TmNiAs (F-43m)

TmNiAs was derived from TmNiSb (F-43m) by replacing Sb by As.

PBEsol: plane-wave DFT (VASP), gave the structure
PET-OMat-S: machine-learned potential, relaxed for itself
r2SCAN: meta-GGA DFT (VASP), relaxed for itself

Computing times, on virtual CPUs of a shared Intel Xeon server
Method | k-points | One run
PBEsol (VASP) | 10×10×10 | 94 s on 2 CPUs
r2SCAN (VASP) | 10×10×10 | 3.2 min on 4 CPUs
PET-OMat-S | n/a | under 1 s on 1 CPU
One run is the wall time to compute the 3-atom cell from scratch, at fixed geometry with those k-points, plus any analysis of its bands, orbitals and charges, which differs between methods.

PBEsol: Without U the 4f levels lie too near the Fermi level. r2SCAN: Without U the 4f levels lie too near the Fermi level. The Fermi velocity is from interpolated bands, which at times puts it 10 to 20% too low. The density of states is a broadened average over interpolated bands, and can be 20% or more from the value at the Fermi level itself. Bulk TmNiAs was computed with parallel spins. At its relaxed geometry under PBEsol, the lower of two antiparallel starts ends about 20 meV per magnetic atom higher, and no other order was tried. A review of the runs doubts the density of states, mean Fermi velocity and spin moment per atom from WC (PySCF), as the run may have ended in a false, metastable or unconverged electronic or spin state.

The crystal is cubic (F-43m). Its primitive cell in JSON:
{"lattice_angstrom": [[0.0, 2.9959, 2.9959], [2.9959, 0.0, 2.9959], [2.9959, 2.9959, 0.0]], "species": ["Ni", "As", "Tm"], "fractional": [[0.75, 0.75, 0.75], [0.0, 0.0, 0.0], [0.5, 0.5, 0.5]]}

Formation energy (eV/atom): PBEsol gives −0.777, PET-OMat-S gives −0.946
Spin moment per atom (μB): PBEsol gives 0.59, r2SCAN gives 0.64
Volume per atom (Å³): PBEsol gives 17.93, PET-OMat-S gives 18.31, r2SCAN gives 18.18
Bulk modulus (GPa): PET-OMat-S gives 109
Density of states at E_F (states/eV per atom): PBEsol gives 3.10, r2SCAN gives 2.83
Mean Fermi velocity (10⁵ m/s): PBEsol gives 0.6, r2SCAN gives 0.4

It has no band gap in PBEsol, and the states at the Fermi level are mainly Tm f. Local-orbital WC in the program PySCF disagrees on the density of states at E_F, giving 4.64 states/eV per atom.

At 0 K, PET-OMat-S finds no imaginary vibration in a supercell of 24 atoms.